Relaxed structures: La2Se3

Superlattices of La2Se3 and La2S3 were built with (010) interfaces. Each has n planes of Se and then n of S, and n was varied. Each stands free: its atoms and lattice relaxed, so the two kinds of layer share one in-plane lattice. The two pure crystals are given unstrained, in the same structure.

La2Se3 (P21/m), relaxed in PBEsol (VASP):
{"group": "P2_1/m", "cell": {"a": 8.247, "b": 4.222, "c": 8.423, "beta": 92.83}, "sites": [["La", "2e", 0.189, 0.75, 0.1421], ["La", "2e", 0.262, 0.75, 0.6173], ["Se", "2e", 0.1185, 0.25, 0.3775], ["Se", "2e", 0.1786, 0.25, 0.8889], ["Se", "2e", 0.4858, 0.75, 0.33]]}

La4Se3S3 (Pm), 1 + 1 superlattice, relaxed in r2SCAN (VASP):
{"group": "Pm", "cell": {"a": 8.169, "b": 4.209, "c": 8.442, "beta": 93.41}, "sites": [["La", "1a", 0.1829, 0, 0.1424], ["La", "1a", 0.2721, 0, 0.6185], ["La", "1b", 0.7415, 0.5, 0.3834], ["La", "1b", 0.809, 0.5, 0.8538], ["S", "1b", 0.1207, 0.5, 0.3736], ["S", "1b", 0.1722, 0.5, 0.8983], ["S", "1b", 0.5141, 0.5, 0.6723], ["Se", "1a", 0.4859, 0, 0.3311], ["Se", "1a", 0.8136, 0, 0.1062], ["Se", "1a", 0.888, 0, 0.6205]]}

La4Se3S3 (P-1), 2 + 2 superlattice, relaxed in r2SCAN (VASP):
{"group": "P-1", "cell": {"a": 8.175, "b": 8.411, "c": 8.421, "alpha": 89.99, "beta": 89.99, "gamma": 86.67}, "sites": [["La", "2i", 0.1827, 0.8572, 0.8676], ["La", "2i", 0.1913, 0.8541, 0.382], ["La", "2i", 0.2634, 0.3845, 0.3833], ["La", "2i", 0.2671, 0.3799, 0.8668], ["S", "2i", 0.118, 0.6232, 0.6234], ["S", "2i", 0.1721, 0.1053, 0.6235], ["S", "2i", 0.4864, 0.6714, 0.3783], ["Se", "2i", 0.1175, 0.6219, 0.1262], ["Se", "2i", 0.1861, 0.1048, 0.1259], ["Se", "2i", 0.4853, 0.6703, 0.8718]]}

La2S3 (P21/m), relaxed in PBEsol (VASP):
{"group": "P2_1/m", "cell": {"a": 7.847, "b": 4.077, "c": 8.148, "beta": 92.54}, "sites": [["La", "2e", 0.1909, 0.75, 0.1423], ["La", "2e", 0.2621, 0.75, 0.6171], ["S", "2e", 0.1198, 0.25, 0.3759], ["S", "2e", 0.1777, 0.25, 0.8917], ["S", "2e", 0.4868, 0.75, 0.332]]}

La2S3 (P21/m), relaxed in r2SCAN (VASP):
{"group": "P2_1/m", "cell": {"a": 7.972, "b": 4.132, "c": 8.275, "beta": 92.99}, "sites": [["La", "2e", 0.1888, 0.75, 0.1436], ["La", "2e", 0.2648, 0.75, 0.6166], ["S", "2e", 0.1181, 0.25, 0.376], ["S", "2e", 0.1779, 0.25, 0.8951], ["S", "2e", 0.4863, 0.75, 0.3301]]}
